Relaxed structures: InAl3P3As

One point defect at a time was put into InAl3P3As: P-on-Al antisite (site 3 of 3); As vacancy; In vacancy. The perfect cell has 48 atoms. Its lattice was held, and the atoms relaxed.

InAl3P3As (Cm), relaxed in r2SCAN:
{"group": "Cm", "cell": {"a": 13.212, "b": 3.979, "c": 6.895, "beta": 100.0}, "sites": [["Al", "2a", 0.0033, 0, 0.9989], ["Al", "2a", 0.2451, 0.5, 0.2487], ["Al", "2a", 0.5, 0, 0.5019], ["As", "2a", 0.4342, 0.5, 0.3106], ["In", "2a", 0.2522, 0, 0.7511], ["P", "2a", 0.1814, 0.5, 0.5466], ["P", "2a", 0.1852, 0, 0.0756], ["P", "2a", 0.4487, 0, 0.8166]]}

A neutral P-on-Al antisite (site 3 of 3) in InAl3P3As (Cm), 48-atom cell, relaxed in r2SCAN:
48
Lattice="-5.4071 5.9686 -6.7917 -5.4071 -5.9686 -6.7917 -7.8051 5.9686 6.7876" pbc="T T T"
Al -11.38 2.01 -10.15
P -9.046 -2.027 -9.849
P -9.046 2.027 -9.849
In -8.365 0 -8.509
In -8.378 4.002 -8.434
P -12.483 1.982 -8.044
Al -11.962 0 -6.799
Al -12.018 3.965 -6.799
Al -18.549 5.969 -6.766
P -9.643 0 -6.302
P -9.735 3.92 -6.262
P -16.246 5.969 -6.258
P -9.088 5.969 -5.176
Al -9.081 -1.966 -5.094
Al -9.081 1.966 -5.094
Al -15.691 3.955 -5.107
As -6.65 -1.991 -4.681
As -6.65 1.991 -4.681
As -13.276 3.958 -4.68
As -6.513 5.969 -4.601
Al -6.01 0 -3.383
Al -12.627 1.978 -3.37
Al -5.973 3.959 -3.359
Al -12.635 5.969 -3.441
P -10.261 5.969 -3.223
P -10.284 -1.973 -3.077
P -3.666 0 -3.068
P -10.284 1.973 -3.077
In -9.573 3.989 -1.753
In -9.573 7.948 -1.753
In -9.579 0 -1.671
In -2.971 1.967 -1.642
P -7.075 3.986 -1.252
P -13.642 5.969 -1.273
P -7.063 0 -1.243
P -13.664 1.976 -1.222
P -13.664 9.961 -1.222
Al -6.611 2.004 -0.008
Al -13.166 3.984 -0.013
Al -13.166 7.953 -0.013
P -4.328 2.048 0.53
P -10.849 3.998 0.473
P -10.849 7.939 0.473
Al -10.284 2.014 1.684
Al -10.275 5.969 1.685
As -7.869 2.011 2.112
As -7.85 5.969 2.107
Al -7.22 3.991 3.422

A neutral P-on-Al antisite (site 3 of 3) in InAl3P3As (Cm), 48-atom cell, relaxed in PBEsol:
48
Lattice="-5.3934 5.9588 -6.7731 -5.3934 -5.9588 -6.7731 -7.7887 5.9588 6.7717" pbc="T T T"
Al -11.358 2.009 -10.119
P -9.026 -2.023 -9.819
P -9.026 2.023 -9.819
In -8.336 0 -8.494
In -8.36 3.994 -8.408
P -12.452 1.982 -8.015
Al -11.929 0 -6.781
Al -11.987 3.963 -6.776
Al -18.514 5.959 -6.748
P -9.611 0 -6.295
P -9.702 3.927 -6.233
P -16.214 5.959 -6.236
P -9.057 5.959 -5.165
Al -9.06 -1.961 -5.081
Al -9.06 1.961 -5.081
Al -15.659 3.944 -5.095
As -6.633 -1.987 -4.668
As -6.633 1.987 -4.668
As -13.246 3.949 -4.663
As -6.533 5.959 -4.594
Al -5.994 0 -3.369
Al -12.598 1.973 -3.355
Al -12.6 5.959 -3.432
Al -5.964 3.95 -3.346
P -10.227 5.959 -3.217
P -10.257 -1.967 -3.061
P -3.654 0 -3.053
P -10.257 1.967 -3.061
In -9.545 3.984 -1.753
In -9.545 7.933 -1.753
In -9.558 0 -1.659
In -2.967 1.965 -1.635
P -13.61 5.959 -1.27
P -7.05 0 -1.236
P -13.639 1.975 -1.215
P -7.058 3.977 -1.242
P -13.639 9.943 -1.215
Al -6.594 1.996 -0.002
Al -13.136 3.979 -0.014
Al -13.136 7.939 -0.014
P -4.308 2.032 0.54
P -10.82 3.995 0.463
P -10.82 7.923 0.463
Al -10.266 2.015 1.678
Al -10.253 5.959 1.681
As -7.853 2.009 2.11
As -7.83 5.959 2.102
Al -7.204 3.985 3.419

A neutral P-on-Al antisite (site 3 of 3) in InAl3P3As (Cm), 48-atom cell, relaxed in HSE06:
48
Lattice="-5.405 5.9677 -6.789 -5.405 -5.9677 -6.789 -7.8028 5.9677 6.7854" pbc="T T T"
Al -11.367 2.007 -10.143
P -9.035 -2.031 -9.836
P -9.035 2.031 -9.836
In -8.362 0 -8.507
In -8.373 4.007 -8.428
P -12.48 1.981 -8.042
Al -11.957 0 -6.798
Al -12.019 3.966 -6.8
Al -18.537 5.968 -6.754
P -9.638 0 -6.301
P -9.736 3.94 -6.257
P -16.234 5.968 -6.257
P -9.086 5.968 -5.172
Al -9.083 -1.973 -5.094
Al -9.083 1.973 -5.094
Al -15.689 3.953 -5.104
As -6.648 -1.995 -4.68
As -6.648 1.995 -4.68
As -13.272 3.956 -4.677
As -6.503 5.968 -4.593
Al -6.009 0 -3.383
Al -12.623 1.977 -3.365
Al -5.962 3.961 -3.354
Al -12.633 5.968 -3.438
P -10.257 5.968 -3.226
P -10.28 -1.973 -3.074
P -3.665 0 -3.066
P -10.28 1.973 -3.074
In -9.568 3.989 -1.757
In -9.568 7.947 -1.757
In -9.576 0 -1.674
In -2.968 1.961 -1.639
P -7.075 3.987 -1.253
P -13.641 5.968 -1.272
P -7.066 0 -1.246
P -13.661 1.973 -1.218
P -13.661 9.962 -1.218
Al -6.614 2.002 -0.011
Al -13.161 3.983 -0.015
Al -13.161 7.952 -0.015
P -4.331 2.028 0.532
P -10.843 3.998 0.467
P -10.843 7.938 0.467
Al -10.284 2.015 1.685
Al -10.275 5.968 1.683
As -7.867 2.012 2.112
As -7.848 5.968 2.107
Al -7.218 3.991 3.424

A neutral As vacancy in InAl3P3As (Cm), 48-atom cell, spin-polarized, relaxed in r2SCAN:
47
Lattice="-5.4071 5.9686 -6.7917 -5.4071 -5.9686 -6.7917 -7.8051 5.9686 6.7876" pbc="T T T"
Al -11.447 1.71 -10.142
P -9.102 -1.932 -9.895
P -9.102 1.932 -9.895
In -8.309 0 -8.478
In -8.434 3.944 -8.523
P -12.452 1.976 -8
Al -11.946 0 -6.752
Al -11.95 4.002 -6.793
P -9.609 0 -6.271
P -9.621 3.988 -6.28
P -16.436 5.969 -6.278
Al -8.792 5.969 -5.214
Al -9.048 -1.999 -5.096
Al -9.048 1.999 -5.096
Al -15.703 4.01 -5.124
As -13.262 4.001 -4.688
As -6.632 -2.115 -4.635
As -6.632 2.115 -4.635
Al -6.041 0 -3.382
Al -12.624 2.002 -3.386
Al -6.04 4.259 -3.351
Al -12.511 5.969 -3.404
P -10.11 5.969 -3.181
P -10.279 -2.005 -3.08
P -3.696 0 -3.088
P -10.278 2.005 -3.08
In -9.666 0 -1.671
In -3.027 2.024 -1.732
In -9.561 3.996 -1.693
In -9.561 7.941 -1.693
P -13.721 2.016 -1.267
P -13.721 9.921 -1.267
P -7.114 0 -1.247
P -7.045 3.992 -1.208
P -13.595 5.969 -1.241
Al -0.194 0 -0.01
Al -6.543 1.967 -0.002
Al -13.172 3.963 0.014
Al -13.172 7.974 0.014
P -4.214 1.98 0.511
P -10.85 3.971 0.507
P -10.85 7.966 0.507
Al -10.296 1.959 1.668
Al -10.283 5.969 1.684
As -7.855 1.968 2.104
As -7.856 5.969 2.132
Al -7.217 3.967 3.406

A neutral As vacancy in InAl3P3As (Cm), 48-atom cell, spin-polarized, relaxed in PBEsol:
47
Lattice="-5.3934 5.9588 -6.7731 -5.3934 -5.9588 -6.7731 -7.7887 5.9588 6.7717" pbc="T T T"
Al -11.431 1.719 -10.123
P -9.087 -1.925 -9.871
P -9.087 1.925 -9.871
In -8.279 0 -8.465
In -8.424 3.931 -8.498
P -12.419 1.978 -7.976
Al -11.913 4.003 -6.767
Al -11.912 0 -6.737
Al -5.66 5.959 -6.73
P -9.577 0 -6.264
P -9.585 3.996 -6.252
P -16.439 5.959 -6.259
Al -8.651 5.959 -5.211
Al -9.031 -1.996 -5.085
Al -9.031 1.996 -5.085
Al -15.672 4.01 -5.116
As -13.232 3.995 -4.669
As -6.616 -2.109 -4.622
As -6.616 2.109 -4.622
Al -6.033 0 -3.364
Al -12.599 1.996 -3.365
Al -6.038 4.24 -3.35
Al -12.449 5.959 -3.399
P -10.04 5.959 -3.199
P -10.254 -2.003 -3.064
P -3.69 0 -3.072
P -10.254 2.003 -3.064
In -9.666 0 -1.656
In -3.031 2.028 -1.725
In -9.534 3.997 -1.692
In -9.534 7.92 -1.692
P -13.706 2.008 -1.251
P -13.706 9.91 -1.251
P -7.118 0 -1.236
P -7.025 3.981 -1.203
P -13.554 5.959 -1.247
Al -6.52 1.956 0.006
Al -13.144 3.958 0.011
Al -13.144 7.96 0.011
P -4.191 1.963 0.521
P -10.822 3.964 0.499
P -10.822 7.954 0.499
Al -10.278 1.949 1.657
Al -10.265 5.959 1.68
As -7.839 1.964 2.104
As -7.839 5.959 2.127
Al -7.206 3.963 3.408

A neutral As vacancy in InAl3P3As (Cm), 48-atom cell, spin-polarized, relaxed in HSE06:
47
Lattice="-5.405 5.9677 -6.789 -5.405 -5.9677 -6.789 -7.8028 5.9677 6.7854" pbc="T T T"
Al -11.442 1.67 -10.138
P -9.098 -1.93 -9.886
P -9.098 1.93 -9.886
In -8.302 0 -8.475
In -8.434 3.945 -8.523
P -12.448 1.973 -7.998
Al -11.946 4 -6.795
Al -11.94 0 -6.748
P -9.602 0 -6.27
P -9.617 3.985 -6.283
P -16.427 5.968 -6.277
Al -8.811 5.968 -5.213
Al -9.043 -1.999 -5.093
Al -9.043 1.999 -5.093
Al -15.701 4.009 -5.119
As -13.257 4 -4.686
As -6.627 -2.13 -4.626
As -6.627 2.13 -4.626
Al -6.041 0 -3.382
Al -12.618 2.002 -3.382
Al -12.506 5.968 -3.398
Al -6.037 4.298 -3.349
P -10.105 5.968 -3.173
P -10.272 -2.005 -3.075
P -3.695 0 -3.086
P -10.272 2.005 -3.075
In -9.662 0 -1.673
In -3.029 2.023 -1.734
In -9.554 3.994 -1.692
In -9.554 7.941 -1.692
P -13.722 2.017 -1.267
P -13.722 9.918 -1.267
P -7.115 0 -1.248
P -7.043 3.995 -1.209
P -13.591 5.968 -1.237
Al -0.183 0 -0.023
Al -6.541 1.968 -0.006
Al -13.168 3.961 0.018
Al -13.168 7.974 0.018
P -4.212 1.982 0.506
P -10.845 3.97 0.503
P -10.845 7.966 0.503
Al -10.296 1.959 1.67
Al -10.283 5.968 1.682
As -7.852 1.967 2.103
As -7.853 5.968 2.134
Al -7.213 3.966 3.407

A neutral In vacancy in InAl3P3As (Cm), 48-atom cell, spin-polarized, relaxed in r2SCAN:
47
Lattice="-5.4071 5.9686 -6.7917 -5.4071 -5.9686 -6.7917 -7.8051 5.9686 6.7876" pbc="T T T"
Al -11.37 1.94 -10.163
P -9.047 -1.768 -9.798
P -9.047 1.768 -9.798
In -8.4 3.87 -8.519
P -12.479 1.986 -8.05
Al -11.972 0 -6.82
Al -11.976 3.974 -6.811
P -9.661 3.983 -6.3
P -16.282 5.969 -6.317
P -9.68 0 -6.221
Al -9.044 -2.019 -5.121
Al -9.044 2.019 -5.121
Al -15.714 4.03 -5.062
Al -9.089 5.969 -5.119
As -6.62 -2.012 -4.662
As -6.62 2.012 -4.662
As -13.273 3.977 -4.703
As -6.673 5.969 -4.701
Al -5.991 0 -3.385
Al -12.619 1.996 -3.399
Al -5.963 4.028 -3.371
Al -12.639 5.969 -3.416
P -10.271 -1.987 -3.103
P -3.649 0 -3.057
P -10.271 1.987 -3.103
P -10.29 5.969 -3.074
In -9.581 0 -1.71
In -2.993 2.098 -1.728
In -9.589 3.972 -1.686
In -9.589 7.965 -1.686
P -7.064 0 -1.257
P -13.684 1.991 -1.268
P -7.072 3.982 -1.259
P -13.684 9.946 -1.268
P -13.558 5.969 -1.226
Al -13.193 0 -0.031
Al -6.569 1.995 -0.019
Al -13.175 3.951 -0.003
Al -13.175 7.987 -0.003
P -4.254 1.986 0.492
P -10.859 3.958 0.535
P -10.859 7.979 0.535
Al -10.307 1.938 1.73
Al -10.283 5.969 1.69
As -7.865 1.992 2.089
As -7.849 5.969 2.101
Al -7.212 3.972 3.392

A neutral In vacancy in InAl3P3As (Cm), 48-atom cell, spin-polarized, relaxed in PBEsol (doubtful):
47
Lattice="-5.3934 5.9588 -6.7731 -5.3934 -5.9588 -6.7731 -7.7887 5.9588 6.7717" pbc="T T T"
Al -11.313 1.935 -10.13
P -8.999 -1.651 -9.728
P -8.999 1.651 -9.728
In -8.369 3.82 -8.509
P -12.443 1.98 -8.028
Al -11.894 0 -6.804
Al -11.949 3.966 -6.783
P -9.577 0 -6.276
P -9.628 3.965 -6.294
P -16.249 5.959 -6.309
Al -9.004 -1.999 -5.114
Al -9.004 1.999 -5.114
Al -9.084 5.959 -5.108
Al -15.699 4.025 -5.035
As -13.248 3.987 -4.678
As -6.662 5.959 -4.686
As -6.576 -2.009 -4.649
As -6.576 2.009 -4.649
Al -5.961 0 -3.365
Al -12.588 2.003 -3.387
Al -5.919 4.023 -3.357
Al -12.664 5.959 -3.303
P -10.236 -1.988 -3.092
P -10.236 1.988 -3.092
P -10.283 5.959 -3.065
P -3.616 0 -3.033
In -9.552 0 -1.708
In -2.976 2.139 -1.736
In -9.564 3.975 -1.674
In -9.564 7.943 -1.674
P -13.651 2.008 -1.257
P -7.049 3.979 -1.255
P -13.651 9.91 -1.257
P -7.045 0 -1.245
P -13.803 5.959 -1.238
Al -6.555 1.993 -0.01
Al -13.16 4.021 -0.044
Al -13.16 7.896 -0.044
P -4.235 1.993 0.479
P -10.845 3.957 0.53
P -10.845 7.961 0.53
Al -10.305 1.934 1.739
Al -10.251 5.959 1.678
As -7.854 1.972 2.095
As -7.809 5.959 2.093
Al -7.195 3.955 3.386
Al -7.781 5.959 6.734

A neutral In vacancy in InAl3P3As (Cm), 48-atom cell, spin-polarized, relaxed in HSE06 (doubtful):
47
Lattice="-5.405 5.9677 -6.789 -5.405 -5.9677 -6.789 -7.8028 5.9677 6.7854" pbc="T T T"
Al -11.341 1.939 -10.163
P -9.029 -1.701 -9.769
P -9.029 1.701 -9.769
In -8.401 3.844 -8.523
P -12.474 1.987 -8.059
Al -11.992 0 -6.826
Al -11.976 3.97 -6.812
P -9.661 3.981 -6.309
P -16.279 5.968 -6.319
P -9.718 0 -6.161
Al -9.044 -2.035 -5.107
Al -9.044 2.035 -5.107
Al -9.083 5.968 -5.128
Al -15.728 4.03 -5.048
As -6.618 -2.011 -4.663
As -6.618 2.011 -4.663
As -13.277 3.977 -4.705
As -6.668 5.968 -4.705
Al -5.99 0 -3.379
Al -12.616 1.999 -3.4
Al -5.936 4.028 -3.374
Al -12.614 5.968 -3.433
P -10.27 -1.989 -3.094
P -10.27 1.989 -3.094
P -10.271 5.968 -3.083
P -3.65 0 -3.048
In -9.58 0 -1.708
In -2.996 2.124 -1.734
In -9.586 3.974 -1.688
In -9.586 7.961 -1.688
P -7.067 0 -1.257
P -13.687 1.992 -1.273
P -7.069 3.98 -1.27
P -13.687 9.943 -1.273
P -13.493 5.968 -1.223
Al -13.19 0 -0.037
Al -6.571 1.998 -0.023
Al -13.16 3.938 0.001
Al -13.16 7.997 0.001
P -4.256 1.986 0.48
P -10.85 3.958 0.532
P -10.85 7.977 0.532
Al -10.323 1.938 1.741
Al -10.29 5.968 1.69
As -7.872 1.991 2.084
As -7.855 5.968 2.101
Al -7.211 3.968 3.389
